Relaxed structures: ZrSnS3Se

One point defect at a time was put into ZrSnS3Se: Zr vacancy; S-on-Sn antisite (next to 6 S). The perfect cell has 24 atoms. Its lattice was held, and the atoms relaxed.

A neutral Zr vacancy in ZrSnS3Se (C2/m), 24-atom cell, relaxed in r2SCAN (VASP):
23
Lattice="0 -7.5044 0 2.2267 3.7522 6.1421 -10.6681 3.7522 5.9777" pbc="T T T"
Sn 0 0 0
S -0.982 -1.865 1.532
S -0.538 -5.907 1.811
Zr -5.334 -1.876 2.989
Zr -5.334 1.876 2.989
Zr 1.113 -1.876 3.071
Sn -2.008 -0.229 3.229
Se 0.625 -4.421 4.229
S -6.528 -3.747 4.325
Se -6.506 0.018 4.496
S -3.148 1.717 4.509
S -3.331 -1.926 4.615
S -0.124 -0.612 4.79
Sn -4.221 0 6.06
S -8.317 0.612 7.329
S -5.111 1.926 7.505
S -5.293 -1.717 7.611
Se -1.935 -0.018 7.624
S -1.914 3.747 7.795
Se -9.066 4.421 7.891
Sn -6.434 0.229 8.891
S -7.903 5.907 10.309
S -7.46 1.865 10.588

A neutral Zr vacancy in ZrSnS3Se (C2/m), 24-atom cell, relaxed in PBEsol (VASP):
23
Lattice="0 -7.3804 0 2.1943 3.6902 6.0828 -10.563 3.6902 5.938" pbc="T T T"
Sn 0 0 0
S -0.999 -1.851 1.566
S -0.296 -5.717 1.882
Zr -5.282 -1.845 2.969
Zr 1.097 -1.845 3.041
Zr -5.282 1.845 2.969
Sn -1.987 -0.212 3.254
Se 0.44 -4.346 4.168
S -6.451 -3.688 4.31
S -3.101 1.767 4.445
Se -6.459 0.014 4.499
S -3.283 -1.952 4.57
S -0.059 -0.56 4.79
Sn -4.184 0 6.01
S -8.309 0.56 7.231
Se -1.91 -0.014 7.522
S -5.085 1.952 7.451
S -5.267 -1.767 7.576
S -1.918 3.688 7.711
Se -8.809 4.346 7.853
Sn -6.382 0.212 8.767
S -8.073 5.717 10.139
S -7.37 1.851 10.455

A neutral S-on-Sn antisite (next to 6 S) in ZrSnS3Se (C2/m), 24-atom cell, relaxed in r2SCAN (VASP):
24
Lattice="0 -7.5044 0 2.2267 3.7522 6.1421 -10.6681 3.7522 5.9777" pbc="T T T"
S -1.006 -5.664 1.499
S -1.183 -1.8 1.725
S -2.316 -0.479 2.877
Zr 0.901 -5.604 3.035
Zr 1.129 -1.75 3.243
Zr -5.156 1.963 3.175
S -3.173 -1.811 4.314
S -6.369 -3.728 4.432
Se -6.498 0.022 4.508
S 0.195 0.028 4.569
S -3.231 1.872 4.63
Se -0.021 -3.72 4.721
Sn -10.623 -3.611 5.968
Sn -4.23 0.059 6.048
Se -8.442 3.749 7.511
S -5.132 -1.768 7.59
Se -1.995 -0.007 7.56
S -5.29 1.82 7.592
S -8.574 0.026 7.659
S -1.822 3.666 7.837
Sn -6.455 -0.064 9.021
Zr -3.303 1.827 9.113
S -7.342 1.829 10.516
S -7.486 5.761 10.597

A neutral S-on-Sn antisite (next to 6 S) in ZrSnS3Se (C2/m), 24-atom cell, relaxed in PBEsol (VASP):
24
Lattice="0 -7.3804 0 2.1943 3.6902 6.0828 -10.563 3.6902 5.938" pbc="T T T"
S -1.09 -5.643 1.572
S -1.116 -1.751 1.734
S -2.192 -0.265 2.891
Zr 0.902 -5.497 3.028
Zr -5.133 1.93 3.116
Zr 1.115 -1.76 3.253
S -3.131 -1.78 4.249
S -6.292 -3.641 4.414
Se -6.511 0.037 4.436
S -0.035 0.02 4.466
S -3.132 1.801 4.482
Se -0.051 -3.687 4.716
Sn -4.187 0.003 5.937
Sn -10.495 3.728 6.002
S -5.112 -1.787 7.52
Se -1.966 -0.001 7.464
S -5.24 1.798 7.478
Se -8.278 3.701 7.545
S -8.547 0.05 7.584
S -1.809 3.66 7.757
Sn -6.356 -0.046 8.948
Zr -3.23 1.843 9.002
S -7.284 1.802 10.5
S -7.414 5.606 10.502
